Relaxed structures: Sr2IrZn

In Sr2IrZn, a fraction x of the Zn atoms was replaced by Cd. Every composition used one cell of 12 atoms with 3 of these sites, and the atoms and the lattice relaxed.

Sr2IrZn (Cm), relaxed in PBEsol (our DFT code):
{"group": "Cm", "cell": {"a": 7.487, "b": 4.318, "c": 8.214, "beta": 108.05}, "sites": [["Ir", "2a", 0.0838, 0.5, 0.7516], ["Sr", "2a", 0.0012, 0, 0.9992], ["Sr", "2a", 0.3329, 0.5, 0.503], ["Zn", "2a", 0.2503, 0, 0.7508]]}

Sr2IrZn (Cm), relaxed in r2SCAN (our DFT code):
{"group": "Cm", "cell": {"a": 7.522, "b": 4.336, "c": 8.411, "beta": 107.67}, "sites": [["Ir", "2a", 0.0837, 0.5, 0.7515], ["Sr", "2a", 0.001, 0, 0.9987], ["Sr", "2a", 0.3333, 0.5, 0.5035], ["Zn", "2a", 0.2503, 0, 0.7509]]}

Sr2IrZn (Cm), relaxed in HSE06 (our DFT code):
{"group": "Cm", "cell": {"a": 7.571, "b": 4.361, "c": 8.439, "beta": 107.79}, "sites": [["Ir", "2a", 0.0835, 0.5, 0.7515], ["Sr", "2a", 0.0006, 0, 0.9968], ["Sr", "2a", 0.3337, 0.5, 0.5054], ["Zn", "2a", 0.2503, 0, 0.7509]]}

Sr2IrZn (Cm), relaxed in HISS (our DFT code):
{"group": "Cm", "cell": {"a": 7.546, "b": 4.351, "c": 8.471, "beta": 107.7}, "sites": [["Ir", "2a", 0.4163, 0, 0.2485], ["Sr", "2a", 0.1666, 0, 0.4948], ["Sr", "2a", 0.4992, 0.5, 0.0031], ["Zn", "2a", 0.2497, 0.5, 0.249]]}

Sr2IrZn (Cm), relaxed in LDA (SIESTA):
{"group": "Cm", "cell": {"a": 7.398, "b": 4.27, "c": 7.883, "beta": 108.59}, "sites": [["Ir", "2a", 0.0841, 0.5, 0.7522], ["Sr", "2a", 0.0041, 0, 0.0078], ["Sr", "2a", 0.3297, 0.5, 0.4939], ["Zn", "2a", 0.2503, 0, 0.7507]]}

Sr6Ir3Zn2Cd (Cm), relaxed in r2SCAN (our DFT code):
{"group": "Cm", "cell": {"a": 7.672, "b": 13.268, "c": 8.388, "beta": 108.12}, "sites": [["Cd", "2a", 0.2501, 0, 0.7503], ["Ir", "2a", 0.099, 0.5, 0.7516], ["Ir", "4b", 0.0761, 0.1742, 0.7518], ["Sr", "2a", 0.3271, 0.5, 0.5033], ["Sr", "2a", 0.4959, 0.5, 0.9993], ["Sr", "4b", 0.0039, 0.3306, 0.9987], ["Sr", "4b", 0.3359, 0.1697, 0.5032], ["Zn", "4b", 0.2503, 0.3333, 0.751]]}

Sr6Ir3Zn2Cd (Cm), relaxed in HSE06 (our DFT code):
{"group": "Cm", "cell": {"a": 7.72, "b": 13.332, "c": 8.402, "beta": 108.2}, "sites": [["Cd", "2a", 0.2502, 0, 0.7502], ["Ir", "2a", 0.0983, 0.5, 0.7517], ["Ir", "4b", 0.0762, 0.1739, 0.7517], ["Sr", "2a", 0.3273, 0.5, 0.5049], ["Sr", "2a", 0.495, 0.5, 0.9977], ["Sr", "4b", 0.0036, 0.3304, 0.9972], ["Sr", "4b", 0.3369, 0.17, 0.5046], ["Zn", "4b", 0.2503, 0.3333, 0.7512]]}

Sr6Ir3Zn2Cd (Cm), relaxed in HISS (our DFT code):
{"group": "Cm", "cell": {"a": 7.692, "b": 13.3, "c": 8.457, "beta": 108.12}, "sites": [["Cd", "2a", 0.2503, 0, 0.7505], ["Ir", "2a", 0.0987, 0.5, 0.7515], ["Ir", "4b", 0.0761, 0.1741, 0.7516], ["Sr", "2a", 0.3269, 0.5, 0.5052], ["Sr", "2a", 0.4954, 0.5, 0.9974], ["Sr", "4b", 0.0039, 0.3304, 0.9969], ["Sr", "4b", 0.3363, 0.1699, 0.505], ["Zn", "4b", 0.2503, 0.3333, 0.7511]]}

Sr6Ir3Zn2Cd (Cm), relaxed in LDA (SIESTA):
{"group": "Cm", "cell": {"a": 7.563, "b": 13.056, "c": 7.766, "beta": 108.66}, "sites": [["Cd", "2a", 0.2476, 0, 0.7424], ["Ir", "2a", 0.0992, 0.5, 0.754], ["Ir", "4b", 0.0769, 0.174, 0.7536], ["Sr", "2a", 0.3227, 0.5, 0.4924], ["Sr", "2a", 0.4998, 0.5, 0.0107], ["Sr", "4b", 0.0028, 0.3322, 0.0085], ["Sr", "4b", 0.3368, 0.1714, 0.4918], ["Zn", "4b", 0.2512, 0.3333, 0.7533]]}

Sr6Ir3ZnCd2 (Cm), relaxed in r2SCAN (our DFT code):
{"group": "Cm", "cell": {"a": 7.838, "b": 13.547, "c": 8.319, "beta": 108.5}, "sites": [["Cd", "4b", 0.4166, 0.3334, 0.2498], ["Ir", "2a", 0.0993, 0, 0.2476], ["Ir", "4b", 0.0747, 0.3415, 0.2482], ["Sr", "2a", 0.159, 0.5, 0.0019], ["Sr", "2a", 0.3245, 0.5, 0.4971], ["Sr", "4b", 0.17, 0.1628, 0.0008], ["Sr", "4b", 0.3369, 0.1624, 0.4967], ["Zn", "2a", 0.4163, 0, 0.2487]]}

Sr6Ir3ZnCd2 (Cm), relaxed in HSE06 (our DFT code):
{"group": "Cm", "cell": {"a": 7.891, "b": 13.601, "c": 8.305, "beta": 108.54}, "sites": [["Cd", "4b", 0.4165, 0.3335, 0.2499], ["Ir", "2a", 0.0995, 0, 0.2478], ["Ir", "4b", 0.0753, 0.3411, 0.2482], ["Sr", "2a", 0.1591, 0.5, 0.0027], ["Sr", "2a", 0.3225, 0.5, 0.4962], ["Sr", "4b", 0.171, 0.1627, 0.002], ["Sr", "4b", 0.3363, 0.1621, 0.4956], ["Zn", "2a", 0.4163, 0, 0.2482]]}

Sr2IrCd (Cm), relaxed in PBEsol (our DFT code):
{"group": "Cm", "cell": {"a": 7.971, "b": 4.59, "c": 7.912, "beta": 109.57}, "sites": [["Cd", "2a", 0.2499, 0.5, 0.2497], ["Ir", "2a", 0.4162, 0, 0.2475], ["Sr", "2a", 0.1664, 0, 0.5008], ["Sr", "2a", 0.4993, 0.5, 0.9974]]}
